Computed properties of CsRbCd2SbBi (Pmm2)

CsRbCd2SbBi was built from Rb2Cd2AsBi (P4mm) by replacing As by Sb, then making a 1 + 1 superlattice of Rb and Cs (110) planes.

The geometry is from r2SCAN (VASP, 450 eV cutoff) under symmetry constraints. Values from PBEsol (VASP) and the machine-learned potential PET-OMat-S follow a separate relaxation.

Computing times, on virtual CPUs of a shared Intel Xeon server
Method | k-points | One run
r2SCAN (VASP) | 5×5×4 | not given
r2SCAN (GPAW) | 5×5×4 | 19 min on 8 CPUs
PBEsol (VASP) | 5×5×4 | not given
LAK (VASP) | 5×5×4 | not given
OFR2 (VASP) | 5×5×4 | not given
HSE06 (VASP) | 3×3×2 | not given
PET-OMat-S | n/a | under 1 s on 1 CPU
One run is the wall time to compute the 12-atom cell from scratch, at fixed geometry with those k-points, plus any analysis of its bands, orbitals and charges, which differs between methods.

The density of states is a broadened average over interpolated bands, and can be 20% or more from the value at the Fermi level itself. A review of the runs doubts the density of states, as the k-mesh, or the interpolation on it, may be too coarse.

{"space_group": "Pmm2 (No. 25)", "abc_angstrom": [7.064, 7.066, 8.897], "angles": [90, 90, 90], "sites": [["Sb", "1c", 0.5, 0, 0.149], ["Sb", "1b", 0, 0.5, 0.1489], ["Cs", "1a", 0, 0, 0.9907], ["Rb", "1d", 0.5, 0.5, 0.0114], ["Cs", "1c", 0.5, 0, 0.6922], ["Rb", "1b", 0, 0.5, 0.6706], ["Cd", "4i", 0.25, 0.2481, 0.3364], ["Bi", "1a", 0, 0, 0.5334], ["Bi", "1d", 0.5, 0.5, 0.5336]]}

Formation energy (eV/atom): r2SCAN gives −0.474, PBEsol gives −0.361, PET-OMat-S gives −0.361
Volume per atom (Å³): r2SCAN gives 37.01, PBEsol gives 35.39, PET-OMat-S gives 38.25
Bulk modulus (GPa): PET-OMat-S gives 16
Density of states within 0.4 eV of E_F (states/eV per atom): r2SCAN gives 0.12, PBEsol gives 0.12

It has no band gap in r2SCAN, and the states at the Fermi level are mainly Bi p and Sb p.

At 0 K, PET-OMat-S finds no imaginary vibration at the zone centre.